Relaxed structures: SrIrCuZn

A uniaxial stress strained SrIrCuZn along [1-100]. Positive strain is tensile. The atoms and the rest of the lattice relaxed, so that the only stress is the imposed one.

SrIrCuZn (R3m), -0.5% uniaxial strain along [1-100], relaxed in r2SCAN:
{"group": "Cm", "cell": {"a": 7.446, "b": 4.331, "c": 5.813, "beta": 115.33}, "sites": [["Cu", "2a", 0.1843, 0, 0.5517], ["Ir", "2a", 0.3104, 0.5, 0.43], ["Sr", "2a", 0.4993, 0.5, 0.9998], ["Zn", "2a", 0.4893, 0, 0.4684]]}

SrIrCuZn (R3m), -0.5% uniaxial strain along [1-100], relaxed in PBEsol:
{"group": "Cm", "cell": {"a": 7.408, "b": 4.308, "c": 5.749, "beta": 115.5}, "sites": [["Cu", "2a", 0.185, 0, 0.5538], ["Ir", "2a", 0.3092, 0.5, 0.4265], ["Sr", "2a", 0.4992, 0.5, 0.9991], ["Zn", "2a", 0.49, 0, 0.4705]]}

SrIrCuZn (R3m), -0.5% uniaxial strain along [1-100], relaxed in r2SCAN+SOC:
{"group": "Cm", "cell": {"a": 7.446, "b": 4.33, "c": 5.825, "beta": 115.27}, "sites": [["Cu", "2a", 0.184, 0, 0.5509], ["Ir", "2a", 0.3105, 0.5, 0.4305], ["Sr", "2a", 0.4995, 0.5, 0.9999], ["Zn", "2a", 0.4893, 0, 0.4685]]}

SrIrCuZn (R3m), -0.5% uniaxial strain along [1-100], relaxed in HSE06:
{"group": "Cm", "cell": {"a": 7.5, "b": 4.361, "c": 5.805, "beta": 115.57}, "sites": [["Cu", "2a", 0.1868, 0, 0.5592], ["Ir", "2a", 0.3087, 0.5, 0.4248], ["Sr", "2a", 0.4995, 0.5, 0.0005], ["Zn", "2a", 0.4883, 0, 0.4654]]}

SrIrCuZn (R3m), -1% uniaxial strain along [1-100], relaxed in r2SCAN:
{"group": "Cm", "cell": {"a": 7.409, "b": 4.34, "c": 5.812, "beta": 115.26}, "sites": [["Cu", "2a", 0.1849, 0, 0.5521], ["Ir", "2a", 0.3106, 0.5, 0.4296], ["Sr", "2a", 0.4987, 0.5, 0.9998], ["Zn", "2a", 0.4891, 0, 0.4685]]}

SrIrCuZn (R3m), -1% uniaxial strain along [1-100], relaxed in PBEsol:
{"group": "Cm", "cell": {"a": 7.371, "b": 4.317, "c": 5.749, "beta": 115.44}, "sites": [["Cu", "2a", 0.1855, 0, 0.5542], ["Ir", "2a", 0.3093, 0.5, 0.426], ["Sr", "2a", 0.4986, 0.5, 0.9991], ["Zn", "2a", 0.4898, 0, 0.4707]]}

SrIrCuZn (R3m), -1% uniaxial strain along [1-100], relaxed in r2SCAN+SOC:
{"group": "Cm", "cell": {"a": 7.408, "b": 4.34, "c": 5.824, "beta": 115.2}, "sites": [["Cu", "2a", 0.1845, 0, 0.5513], ["Ir", "2a", 0.3107, 0.5, 0.4301], ["Sr", "2a", 0.4989, 0.5, 0.9999], ["Zn", "2a", 0.4891, 0, 0.4685]]}

SrIrCuZn (R3m), -1% uniaxial strain along [1-100], relaxed in HSE06:
{"group": "Cm", "cell": {"a": 7.462, "b": 4.37, "c": 5.807, "beta": 115.5}, "sites": [["Cu", "2a", 0.1873, 0, 0.5595], ["Ir", "2a", 0.3089, 0.5, 0.4243], ["Sr", "2a", 0.499, 0.5, 0.0006], ["Zn", "2a", 0.4881, 0, 0.4655]]}

SrIrCuZn (R3m), -1.5% uniaxial strain along [1-100], relaxed in r2SCAN:
{"group": "Cm", "cell": {"a": 7.372, "b": 4.35, "c": 5.812, "beta": 115.19}, "sites": [["Cu", "2a", 0.1854, 0, 0.5526], ["Ir", "2a", 0.3108, 0.5, 0.4291], ["Sr", "2a", 0.4982, 0.5, 0.9998], ["Zn", "2a", 0.4889, 0, 0.4685]]}

SrIrCuZn (R3m), -1.5% uniaxial strain along [1-100], relaxed in PBEsol:
{"group": "Cm", "cell": {"a": 7.333, "b": 4.326, "c": 5.749, "beta": 115.38}, "sites": [["Cu", "2a", 0.186, 0, 0.5547], ["Ir", "2a", 0.3095, 0.5, 0.4254], ["Sr", "2a", 0.4982, 0.5, 0.999], ["Zn", "2a", 0.4897, 0, 0.4708]]}

SrIrCuZn (R3m), -1.5% uniaxial strain along [1-100], relaxed in r2SCAN+SOC:
{"group": "Cm", "cell": {"a": 7.371, "b": 4.349, "c": 5.824, "beta": 115.14}, "sites": [["Cu", "2a", 0.1851, 0, 0.5518], ["Ir", "2a", 0.3109, 0.5, 0.4297], ["Sr", "2a", 0.4984, 0.5, 0.9999], ["Zn", "2a", 0.4889, 0, 0.4685]]}

SrIrCuZn (R3m), -1.5% uniaxial strain along [1-100], relaxed in HSE06:
{"group": "Cm", "cell": {"a": 7.425, "b": 4.379, "c": 5.809, "beta": 115.44}, "sites": [["Cu", "2a", 0.1878, 0, 0.5598], ["Ir", "2a", 0.3091, 0.5, 0.4239], ["Sr", "2a", 0.4984, 0.5, 0.0005], ["Zn", "2a", 0.488, 0, 0.4656]]}

SrIrCuZn (R3m), -1.5% uniaxial strain along [1-100], other dimensions held, relaxed in r2SCAN:
{"group": "Cm", "cell": {"a": 7.372, "b": 4.321, "c": 5.798, "beta": 115.08}, "sites": [["Cu", "2a", 0.1852, 0, 0.5536], ["Ir", "2a", 0.31, 0.5, 0.4277], ["Sr", "2a", 0.4989, 0.5, 0.9996], ["Zn", "2a", 0.4892, 0, 0.4691]]}

SrIrCuZn (R3m), -1.5% uniaxial strain along [1-100], other dimensions held, relaxed in PBEsol:
{"group": "Cm", "cell": {"a": 7.333, "b": 4.298, "c": 5.733, "beta": 115.24}, "sites": [["Cu", "2a", 0.1859, 0, 0.5557], ["Ir", "2a", 0.3087, 0.5, 0.4239], ["Sr", "2a", 0.4987, 0.5, 0.9988], ["Zn", "2a", 0.49, 0, 0.4716]]}

SrIrCuZn (R3m), -1.5% uniaxial strain along [1-100], other dimensions held, relaxed in r2SCAN+SOC:
{"group": "Cm", "cell": {"a": 7.371, "b": 4.32, "c": 5.81, "beta": 115.02}, "sites": [["Cu", "2a", 0.1849, 0, 0.5527], ["Ir", "2a", 0.3102, 0.5, 0.4284], ["Sr", "2a", 0.499, 0.5, 0.9997], ["Zn", "2a", 0.4892, 0, 0.469]]}

SrIrCuZn (R3m), -1.5% uniaxial strain along [1-100], other dimensions held, relaxed in HSE06:
{"group": "Cm", "cell": {"a": 7.425, "b": 4.352, "c": 5.789, "beta": 115.31}, "sites": [["Cu", "2a", 0.1876, 0, 0.561], ["Ir", "2a", 0.3084, 0.5, 0.4226], ["Sr", "2a", 0.499, 0.5, 0.0003], ["Zn", "2a", 0.4883, 0, 0.466]]}
